Relaxed structures: MgLa3Al2

Films of MgLa3Al2 with (110) faces were cut to different thicknesses. Each has the bulk's composition, and bare surfaces. The in-plane lattice was held at the bulk's, and all atoms relaxed.

MgLa3Al2 (P4/mmm), relaxed in PBEsol:
{"group": "P4/mmm", "cell": {"a": 3.738, "c": 11.809}, "sites": [["Al", "2h", 0.5, 0.5, 0.1639], ["La", "1a", 0, 0, 0], ["La", "2g", 0, 0, 0.3184], ["Mg", "1d", 0.5, 0.5, 0.5]]}

MgLa3Al2 (P4/mmm), relaxed in r2SCAN+SOC:
{"group": "P4/mmm", "cell": {"a": 3.799, "c": 12.049}, "sites": [["Al", "2h", 0.5, 0.5, 0.1646], ["La", "1a", 0, 0, 0], ["La", "2g", 0, 0, 0.3179], ["Mg", "1d", 0.5, 0.5, 0.5]]}

The (110) surface of MgLa3Al2 (P4/mmm), 5.3 Å film, relaxed in r2SCAN:
12
Lattice="12.0567 0 0 0 5.3711 0 0 0 15.643" pbc="T T F"
La 0 2.686 6.017
La 3.589 2.686 6.345
La 8.467 2.686 6.345
Al 1.57 0 6.796
Al 10.487 0 6.796
Mg 6.028 0 6.984
Mg 6.028 2.686 8.659
Al 1.57 2.686 8.847
Al 10.487 2.686 8.847
La 3.589 0 9.298
La 8.467 0 9.298
La 0 0 9.626

The (110) surface of MgLa3Al2 (P4/mmm), 5.3 Å film, relaxed in PBEsol:
12
Lattice="11.8093 0 0 0 5.286 0 0 0 15.643" pbc="T T F"
La 0 2.643 6.028
La 3.523 2.643 6.348
La 8.287 2.643 6.348
Al 1.545 0 6.838
Al 10.264 0 6.838
Mg 5.905 0 6.963
Mg 5.905 2.643 8.68
Al 1.545 2.643 8.805
Al 10.264 2.643 8.805
La 3.523 0 9.295
La 8.287 0 9.295
La 0 0 9.615

The (110) surface of MgLa3Al2 (P4/mmm), 5.3 Å film, relaxed in r2SCAN+SOC:
12
Lattice="12.0475 0 0 0 5.3724 0 0 0 15.643" pbc="T T F"
La 0 2.686 6.019
La 3.589 2.686 6.346
La 8.458 2.686 6.346
Al 1.569 0 6.794
Al 10.479 0 6.794
Mg 6.024 0 6.981
Mg 6.024 2.686 8.662
Al 1.569 2.686 8.849
Al 10.479 2.686 8.849
La 3.589 0 9.297
La 8.458 0 9.297
La 0 0 9.624

The (110) surface of MgLa3Al2 (P4/mmm), 7.9 Å film, relaxed in r2SCAN:
18
Lattice="12.0567 0 0 0 5.3711 0 0 0 18.286" pbc="T T F"
La 0 2.686 6.167
Al 1.743 0 6.408
Al 10.314 0 6.408
La 3.554 2.686 6.599
La 8.503 2.686 6.599
Mg 6.028 0 6.73
La 0 0 9.143
La 3.709 0 9.143
La 8.348 0 9.143
Al 1.679 2.686 9.143
Mg 6.028 2.686 9.143
Al 10.378 2.686 9.143
Mg 6.028 0 11.556
La 3.554 2.686 11.687
La 8.503 2.686 11.687
Al 1.743 0 11.879
Al 10.314 0 11.879
La 0 2.686 12.119

The (110) surface of MgLa3Al2 (P4/mmm), 7.9 Å film, relaxed in PBEsol:
18
Lattice="11.8093 0 0 0 5.286 0 0 0 18.286" pbc="T T F"
La 0 2.643 6.229
Al 1.733 0 6.477
Al 10.076 0 6.477
La 3.514 2.643 6.649
La 8.296 2.643 6.649
Mg 5.905 0 6.674
La 0 0 9.143
La 3.663 0 9.143
La 8.147 0 9.143
Al 1.656 2.643 9.143
Mg 5.905 2.643 9.143
Al 10.153 2.643 9.143
Mg 5.905 0 11.612
La 3.514 2.643 11.637
La 8.296 2.643 11.637
Al 1.733 0 11.809
Al 10.076 0 11.809
La 0 2.643 12.057

The (110) surface of MgLa3Al2 (P4/mmm), 7.9 Å film, relaxed in r2SCAN+SOC:
18
Lattice="12.0475 0 0 0 5.3724 0 0 0 18.286" pbc="T T F"
La 0 2.686 6.168
Al 1.744 0 6.408
Al 10.303 0 6.408
La 3.556 2.686 6.598
La 8.491 2.686 6.598
Mg 6.024 0 6.725
La 0 0 9.143
La 3.71 0 9.143
La 8.338 0 9.143
Al 1.68 2.686 9.143
Mg 6.024 2.686 9.143
Al 10.367 2.686 9.143
Mg 6.024 0 11.561
La 3.556 2.686 11.688
La 8.491 2.686 11.688
Al 1.744 0 11.878
Al 10.303 0 11.878
La 0 2.686 12.118

The (110) surface of MgLa3Al2 (P4/mmm), 10.6 Å film, relaxed in r2SCAN:
24
Lattice="12.0567 0 0 0 5.3711 0 0 0 20.929" pbc="T T F"
La 3.879 2.686 6.191
La 8.178 2.686 6.191
La 0 2.686 6.324
Mg 6.028 0 6.66
Al 2.033 0 6.786
Al 10.024 0 6.786
Mg 6.028 2.686 8.728
Al 2.044 2.686 8.772
Al 10.012 2.686 8.772
La 0 0 9.432
La 3.911 0 9.421
La 8.146 0 9.421
La 0 2.686 11.497
La 3.911 2.686 11.508
La 8.146 2.686 11.508
Al 2.044 0 12.157
Mg 6.028 0 12.201
Al 10.012 0 12.157
Al 2.033 2.686 14.143
Al 10.024 2.686 14.143
Mg 6.028 2.686 14.269
La 0 0 14.605
La 3.879 0 14.738
La 8.178 0 14.738

The (110) surface of MgLa3Al2 (P4/mmm), 10.6 Å film, relaxed in PBEsol:
24
Lattice="11.8093 0 0 0 5.286 0 0 0 20.929" pbc="T T F"
La 0 2.643 6.333
La 3.769 2.643 6.281
La 8.041 2.643 6.281
Mg 5.905 0 6.699
Al 1.94 0 6.826
Al 9.869 0 6.826
Al 1.965 2.643 8.807
Mg 5.905 2.643 8.786
Al 9.844 2.643 8.807
La 0 0 9.441
La 3.812 0 9.427
La 7.997 0 9.427
La 0 2.643 11.488
La 3.812 2.643 11.502
La 7.997 2.643 11.502
Al 1.965 0 12.122
Mg 5.905 0 12.143
Al 9.844 0 12.122
Al 1.94 2.643 14.103
Al 9.869 2.643 14.103
Mg 5.905 2.643 14.23
La 0 0 14.596
La 3.769 0 14.648
La 8.041 0 14.648

The (110) surface of MgLa3Al2 (P4/mmm), 10.6 Å film, relaxed in r2SCAN+SOC:
24
Lattice="12.0475 0 0 0 5.3724 0 0 0 20.929" pbc="T T F"
La 3.876 2.686 6.191
La 8.171 2.686 6.191
La 0 2.686 6.325
Mg 6.024 0 6.657
Al 2.031 0 6.783
Al 10.017 0 6.783
Mg 6.024 2.686 8.729
Al 2.044 2.686 8.774
Al 10.004 2.686 8.774
La 0 0 9.43
La 3.909 0 9.417
La 8.138 0 9.417
La 0 2.686 11.499
La 3.909 2.686 11.512
La 8.138 2.686 11.512
Al 2.044 0 12.155
Mg 6.024 0 12.2
Al 10.004 0 12.155
Al 2.031 2.686 14.146
Al 10.017 2.686 14.146
Mg 6.024 2.686 14.272
La 0 0 14.604
La 3.876 0 14.738
La 8.171 0 14.738
